Relaxed structures: Ni3Sn

Films of Ni3Sn with (0001) faces were cut to different thicknesses. Each has the bulk's composition, and bare surfaces. The in-plane lattice was held at the bulk's, and all atoms relaxed.

The (0001) surface of Ni3Sn (P63/mmc), 4.2 Å film, relaxed in PBEsol (VASP):
8
Lattice="5.2312 0 0 -2.6156 4.5303 0 0 0 15.0969" pbc="T T F"
Sn 0 3.02 6.261
Ni 1.319 0.761 6.612
Ni 3.912 0.761 6.612
Ni 2.616 3.007 6.612
Ni 0 1.523 8.485
Ni -1.297 3.769 8.485
Ni 1.297 3.769 8.485
Sn 2.616 1.51 8.836

The (0001) surface of Ni3Sn (P63/mmc), 6.3 Å film, relaxed in PBEsol (VASP):
12
Lattice="5.2312 0 0 -2.6156 4.5303 0 0 0 17.1938" pbc="T T F"
Sn 0 3.02 6.346
Ni 1.265 0.73 6.574
Ni 3.967 0.73 6.574
Ni 2.616 3.07 6.574
Ni 0 1.476 8.597
Sn 2.616 1.51 8.597
Ni -1.338 3.793 8.597
Ni 1.338 3.793 8.597
Ni 1.265 0.73 10.62
Ni 3.967 0.73 10.62
Ni 2.616 3.07 10.62
Sn 0 3.02 10.848

The (0001) surface of Ni3Sn (P63/mmc), 8.4 Å film, relaxed in PBEsol (VASP):
16
Lattice="5.2312 0 0 -2.6156 4.5303 0 0 0 19.2907" pbc="T T F"
Sn 0 3.02 6.334
Ni 1.287 0.743 6.576
Ni 3.944 0.743 6.576
Ni 2.616 3.044 6.576
Ni 0 1.45 8.574
Ni -1.36 3.805 8.574
Ni 1.36 3.805 8.574
Sn 2.616 1.51 8.651
Sn 0 3.02 10.64
Ni 1.255 0.725 10.717
Ni 3.976 0.725 10.717
Ni 2.616 3.081 10.717
Ni 0 1.486 12.715
Ni -1.329 3.787 12.715
Ni 1.329 3.787 12.715
Sn 2.616 1.51 12.957

The (0001) surface of Ni3Sn (P63/mmc), 10.5 Å film, relaxed in PBEsol (VASP):
20
Lattice="5.2312 0 0 -2.6156 4.5303 0 0 0 21.3876" pbc="T T F"
Sn 0 3.02 6.337
Ni 1.278 0.738 6.579
Ni 3.953 0.738 6.579
Ni 2.616 3.055 6.579
Ni 0 1.46 8.586
Sn 2.616 1.51 8.636
Ni -1.351 3.8 8.586
Ni 1.351 3.8 8.586
Ni 1.239 0.715 10.694
Ni 3.992 0.715 10.694
Sn 0 3.02 10.694
Ni 2.616 3.1 10.694
Ni 0 1.46 12.802
Sn 2.616 1.51 12.751
Ni -1.351 3.8 12.802
Ni 1.351 3.8 12.802
Ni 1.278 0.738 14.809
Ni 3.953 0.738 14.809
Ni 2.616 3.055 14.809
Sn 0 3.02 15.051
